Crystal record: Al5GaN2P3As (Cm)

Al5GaN2P3As was modelled from In6N2P3As (Cm; itself made from InP by substitution) by replacing In by Ga, then replacing 83.3% of the Ga by Al in an ordered pattern.

We optimised the atoms and lattice with plane-wave r2SCAN in VASP, keeping the symmetry. We then ran the hybrid HSE06 (VASP) on the result. For comparison we relaxed it with PBEsol (VASP).

Computing times, on virtual CPUs of a shared Intel Xeon server
Method | k-points | One run
r2SCAN (VASP) | 5×5×5 | 4.9 min on 2 CPUs
PBEsol (VASP) | 5×5×5 | 3.4 min on 1 CPU
MVS (VASP) | 5×5×5 | 5.4 min on 1 CPU
HSE06 (VASP) | 3×3×3 | 5.4 min on 8 CPUs
One run is the wall time to compute the 12-atom cell from scratch, at fixed geometry with those k-points, plus any analysis of its bands, orbitals and charges, which differs between methods.

The formation energy's elemental references include orthorhombic P.

data_Al5GaN2P3As
_symmetry_space_group_name_H-M 'Cm'
_symmetry_Int_Tables_number 8
_cell_length_a 6.234
_cell_length_b 10.959
_cell_length_c 6.279
_cell_angle_alpha 90
_cell_angle_beta 108.67
_cell_angle_gamma 90
loop_
_atom_site_label
_atom_site_fract_x
_atom_site_fract_y
_atom_site_fract_z
N1 0.4586 0.1706 0.8722
P1 0.4628 0.3241 0.3684
P2 0.4568 0 0.3781
As1 0.9517 0 0.879
Al1 0.2965 0.3036 0.9737
Al2 0.8376 0 0.482
Al3 0.3511 0.1669 0.5488
Ga1 0.3657 0 0.9844

Band gap (eV): r2SCAN gives 0.57, HSE06 gives 0.98, PBEsol gives 0.09
Formation energy (eV/atom): r2SCAN gives −0.707, PBEsol gives −0.572
Volume per atom (Å³): r2SCAN gives 16.93, PBEsol gives 16.89
Harmonic-mean electron mass (m_e): r2SCAN gives 0.171

In r2SCAN the gap is direct; the valence edge is mainly P p.

At 0 K, the machine-learned potential PET-OMat-S+D3(BJ) finds no imaginary vibration at the zone centre. Its r2SCAN energy of mixing from Ga6N2P3As and Al6N2P3As in the Cm structure is +15 meV/atom.